Relaxed structures: CaSO4

In CaSO4, every Ca atom was replaced by Mg or Cd. Each began in the structure of CaSO4, and the atoms and the lattice relaxed within its symmetry.

CaSO4 (Cmcm), relaxed in PBE (CP2K):
{"group": "Cmcm", "cell": {"a": 7.136, "b": 6.333, "c": 7.142}, "sites": [["Ca", "4c", 0, 0.3449, 0.75], ["O", "8f", 0, 0.302, 0.0824], ["O", "8g", 0.1693, 0.0173, 0.25], ["S", "4c", 0, 0.1582, 0.25]]}

MgSO4 (Cmcm), relaxed in PBEsol (VASP):
{"group": "Cmcm", "cell": {"a": 6.416, "b": 7.185, "c": 6.127}, "sites": [["Mg", "4c", 0, 0.4201, 0.75], ["O", "8f", 0, 0.3194, 0.0598], ["O", "8g", 0.1856, 0.0708, 0.25], ["S", "4c", 0, 0.1883, 0.25]]}

CdSO4 (Cmcm), relaxed in PBEsol (VASP):
{"group": "Cmcm", "cell": {"a": 6.771, "b": 6.331, "c": 6.821}, "sites": [["Cd", "4c", 0, 0.3418, 0.75], ["O", "8f", 0, 0.3038, 0.0772], ["O", "8g", 0.1762, 0.0206, 0.25], ["S", "4c", 0, 0.1611, 0.25]]}

CdSO4 (Cmcm), relaxed in PBE (CP2K):
{"group": "Cmcm", "cell": {"a": 6.885, "b": 6.579, "c": 6.926}, "sites": [["Cd", "4c", 0, 0.3343, 0.75], ["O", "8f", 0, 0.3088, 0.0784], ["O", "8g", 0.1752, 0.0316, 0.25], ["S", "4c", 0, 0.1684, 0.25]]}

CdSO4 (Cmcm), held on the lattice of CaSO4, relaxed in PBEsol (VASP):
{"group": "Cmcm", "cell": {"a": 6.994, "b": 6.183, "c": 7.003}, "sites": [["Cd", "4c", 0, 0.3436, 0.75], ["O", "8f", 0, 0.3057, 0.0808], ["O", "8g", 0.1713, 0.0156, 0.25], ["S", "4c", 0, 0.1594, 0.25]]}

CdSO4 (Cmcm), held on the lattice of CaSO4, relaxed in PBE (CP2K):
{"group": "Cmcm", "cell": {"a": 7.136, "b": 6.333, "c": 7.142}, "sites": [["Cd", "4c", 0, 0.3382, 0.75], ["O", "8f", 0, 0.3096, 0.0827], ["O", "8g", 0.1695, 0.0216, 0.25], ["S", "4c", 0, 0.1639, 0.25]]}
